Computed properties of MgAu4CuAl2 (R-3m)

The starting structure is a calculated one from the Alexandria database (agm004798178).

Structure relaxed by r2SCAN in our DFT code. Relaxed separately: PBEsol (our DFT code) and the machine-learned potential PET-OMAD-S.

Computing times, on virtual CPUs of a shared AMD EPYC server
Method | k-points | One run
r2SCAN (our DFT code) | 9×9×9 | 57 s on 1 CPU
r2SCAN (VASP) | 9×9×9 | not given
PBEsol (our DFT code) | 9×9×9 | 47 s on 1 CPU
r2SCAN+D3(BJ)-ATM (our DFT code) | 9×9×9 | 41 s on 1 CPU
HSE06 (our DFT code) | 9×9×9 | 91 s on 16 CPUs
HSE12 (our DFT code) | 9×9×9 | 44 s on 16 CPUs
PET-OMAD-S | n/a | under 1 s on 1 CPU
One run is the wall time to compute the 8-atom cell from scratch, at fixed geometry with those k-points, plus any analysis of its bands, orbitals and charges, which differs between methods.

The density of states is a broadened average over interpolated bands, and can be 20% or more from the value at the Fermi level itself.

data_MgAu4CuAl2
_symmetry_space_group_name_H-M 'R-3m'
_symmetry_Int_Tables_number 166
_cell_length_a 4.474
_cell_length_b 4.474
_cell_length_c 21.958
_cell_angle_alpha 90
_cell_angle_beta 90
_cell_angle_gamma 120
loop_
_atom_site_label
_atom_site_fract_x
_atom_site_fract_y
_atom_site_fract_z
Mg1 0 0 0
Al1 0 0 0.2482
Cu1 0 0 0.5
Au1 0 0 0.1262
Au2 0 0 0.3776

Property | Method and value
Formation energy (eV/atom) | r2SCAN gives −0.366, PBEsol gives −0.386, PET-OMAD-S gives −0.380
Volume per atom (Å³) | r2SCAN gives 15.86, PBEsol gives 15.65, PET-OMAD-S gives 15.64
Bulk modulus (GPa) | PBEsol gives 134, PET-OMAD-S gives 121
Density of states at E_F (states/eV per atom) | r2SCAN gives 0.25, PBEsol gives 0.27
Highest phonon at Γ (cm⁻¹) | PBEsol gives 279, PET-OMAD-S gives 279

It has no band gap in r2SCAN. It has none in HSE06 or HSE12 either. The force field EAM disagrees on the volume per atom, giving 17.14 Å³.

At 0 K, PBEsol finds no imaginary vibration at the zone centre, though PET-OMAD-S finds it unstable, with imaginary vibration in a supercell of 32 atoms (down to 27i cm⁻¹).